Relaxed structures: Zr4ZnO2

One point defect at a time was put into Zr4ZnO2: Zr-on-Zn antisite; Zr vacancy (16-fold site); Zr vacancy (3-fold site). The perfect cell has 28 atoms. Its lattice was held, and the atoms relaxed.

A neutral Zr-on-Zn antisite in Zr4ZnO2 (P21/m), 28-atom cell, relaxed in r2SCAN:
28
Lattice="-1.7381 5.5262 0 6.9523 0 0 -3.4761 0 -11.262" pbc="T T T"
O -0.117 4.147 -10.606
O -3.398 4.158 -10.63
Zr 1.795 2.742 -10.16
Zr -1.773 2.582 -10.071
Zr 3.361 1.121 -8.446
Zn 0.108 1.336 -8.446
Zr -0.134 4.61 -8.446
Zr -3.367 4.722 -8.446
Zr -1.773 2.582 -6.822
Zr 1.795 2.742 -6.733
O -0.117 4.147 -6.287
O 3.554 4.158 -6.263
Zr -0.002 0.021 -5.595
Zr 3.483 0.014 -5.604
O -1.73 1.401 -4.901
O 1.731 1.409 -4.915
Zr 3.489 2.842 -4.378
Zr 0.004 2.869 -4.413
Zr 1.743 0.795 -2.825
Zr 5.22 0.795 -2.806
Zn -1.732 4.283 -2.823
Zn 1.744 4.283 -2.808
Zr 0.013 2.842 -1.253
Zr 3.48 2.869 -1.218
O 1.746 1.401 -0.73
O 5.207 1.409 -0.716
Zr 0.007 0.014 -0.027
Zr 3.474 0.021 -0.036

A neutral Zr-on-Zn antisite in Zr4ZnO2 (P21/m), 28-atom cell, relaxed in PBEsol:
28
Lattice="-1.7209 5.469 0 6.8836 0 0 -3.4418 0 -11.2037" pbc="T T T"
O -3.397 4.116 -10.578
O -0.059 4.107 -10.546
Zr -1.749 2.591 -10.052
Zr 1.764 2.705 -10.095
Zr 3.378 1.131 -8.403
Zn 0.069 1.332 -8.403
Zr -0.121 4.589 -8.403
Zr -3.335 4.658 -8.403
Zr -1.749 2.591 -6.753
Zr 1.764 2.705 -6.71
O -0.059 4.107 -6.26
O 3.486 4.116 -6.227
Zr 0.002 0.016 -5.563
Zr 3.44 0.013 -5.574
O -1.719 1.385 -4.877
O 1.714 1.4 -4.897
Zr -0.002 2.82 -4.394
Zr 3.451 2.8 -4.365
Zr 1.723 0.783 -2.811
Zr 5.165 0.783 -2.79
Zn -1.72 4.223 -2.804
Zn 1.722 4.223 -2.797
Zr 0.009 2.8 -1.237
Zr 3.44 2.82 -1.208
O 1.723 1.385 -0.725
O 5.156 1.4 -0.705
Zr -0.002 0.013 -0.028
Zr 3.443 0.016 -0.038

A neutral Zr vacancy (16-fold site) in Zr4ZnO2 (P21/m), 28-atom cell, relaxed in r2SCAN:
27
Lattice="-1.7381 5.5262 0 6.9523 0 0 -3.4761 0 -11.262" pbc="T T T"
Zr -5.152 5.496 -11.255
O -3.507 4.143 -10.661
O 0.035 4.171 -10.535
Zr 1.813 2.674 -9.98
Zr -1.828 2.835 -10.043
Zn 3.793 1.011 -8.446
Zn -0.279 1.068 -8.446
Zr 0.014 4.795 -8.446
Zr 1.813 2.674 -6.913
Zr -1.828 2.835 -6.85
O 0.035 4.171 -6.358
O 3.445 4.143 -6.232
Zr -0.056 0.013 -5.62
Zr 1.8 5.496 -5.638
O -1.746 1.418 -4.959
O 1.739 1.365 -4.979
Zr 0.008 2.875 -4.486
Zr 3.461 2.831 -4.396
Zr 1.733 0.797 -2.829
Zr 5.209 0.797 -2.802
Zn -1.742 4.26 -2.821
Zn 1.734 4.26 -2.81
Zr -0.015 2.831 -1.235
Zr 3.485 2.875 -1.145
O 1.731 1.418 -0.672
O 5.215 1.365 -0.652
Zr 3.42 0.013 -0.011

A neutral Zr vacancy (16-fold site) in Zr4ZnO2 (P21/m), 28-atom cell, relaxed in PBEsol:
27
Lattice="-1.7209 5.469 0 6.8836 0 0 -3.4418 0 -11.2037" pbc="T T T"
Zr -5.102 5.442 -11.195
O -3.469 4.098 -10.592
O 0.028 4.125 -10.482
Zr -1.806 2.804 -10.003
Zr 1.794 2.653 -9.936
Zn 3.778 0.984 -8.403
Zn -0.278 1.068 -8.403
Zr 0.011 4.75 -8.403
Zr 1.794 2.653 -6.869
Zr -1.806 2.804 -6.802
O 0.028 4.125 -6.324
O 3.415 4.098 -6.213
Zr -0.059 0.019 -5.592
Zr 1.782 5.442 -5.61
O 1.718 1.359 -4.958
O -1.727 1.411 -4.935
Zr 0.008 2.84 -4.471
Zr 3.426 2.792 -4.383
Zr 1.715 0.791 -2.816
Zr 5.157 0.791 -2.786
Zn -1.725 4.205 -2.807
Zn 1.717 4.205 -2.795
Zr -0.015 2.792 -1.219
Zr 3.45 2.84 -1.131
O 1.715 1.411 -0.667
O 5.16 1.359 -0.644
Zr 3.383 0.019 -0.01

A neutral Zr vacancy (3-fold site) in Zr4ZnO2 (P21/m), 28-atom cell, relaxed in r2SCAN:
27
Lattice="-1.7381 5.5262 0 6.9523 0 0 -3.4761 0 -11.262" pbc="T T T"
Zr -3.473 0.032 -11.257
O -3.484 4.156 -10.571
O 0.01 4.171 -10.54
Zr -1.752 2.664 -10.056
Zr 1.752 2.682 -10.063
Zr -3.467 4.778 -8.459
Zn 0.029 1.318 -8.38
Zn 3.451 1.294 -8.405
Zr -0.002 4.712 -8.4
Zr -1.785 2.667 -6.73
Zr 1.805 2.67 -6.701
O 0.029 4.154 -6.285
O 3.453 4.158 -6.342
Zr -1.782 5.475 -5.653
Zr 3.51 0.06 -5.624
O 1.652 1.28 -4.949
O -1.655 1.353 -4.945
Zr 0.027 2.883 -4.402
Zn -1.989 4.157 -2.975
Zn 2.004 4.155 -2.996
Zr 1.721 0.681 -2.847
Zr 5.188 0.915 -2.838
Zr 0.009 2.942 -1.303
Zr 3.45 2.83 -1.109
O 1.686 1.388 -0.715
O 5.26 1.412 -0.677
Zr 3.473 0.011 -0.001

A neutral Zr vacancy (3-fold site) in Zr4ZnO2 (P21/m), 28-atom cell, relaxed in PBEsol:
27
Lattice="-1.7209 5.469 0 6.8836 0 0 -3.4418 0 -11.2037" pbc="T T T"
Zr -3.446 0.034 -11.2
Zr 0.004 0.012 -11.199
O -3.443 4.113 -10.525
O 0.002 4.118 -10.486
Zr -1.736 2.65 -10.011
Zr 1.735 2.674 -10.017
Zn 3.418 1.294 -8.362
Zr -3.435 4.724 -8.415
Zr -0.002 4.663 -8.354
Zn 0.026 1.314 -8.343
Zr -1.763 2.658 -6.696
Zr 1.78 2.654 -6.663
O 3.429 4.098 -6.291
O 0.021 4.097 -6.248
Zr 3.482 0.049 -5.598
Zr -1.768 5.432 -5.62
O 1.667 1.282 -4.917
O -1.671 1.359 -4.918
Zr 0.025 2.826 -4.386
Zn -1.97 4.101 -2.968
Zn 1.987 4.092 -2.991
Zr 1.707 0.67 -2.835
Zr 5.135 0.902 -2.826
Zr 0.009 2.889 -1.28
Zr 3.418 2.794 -1.102
O 1.683 1.374 -0.709
O 5.195 1.41 -0.674
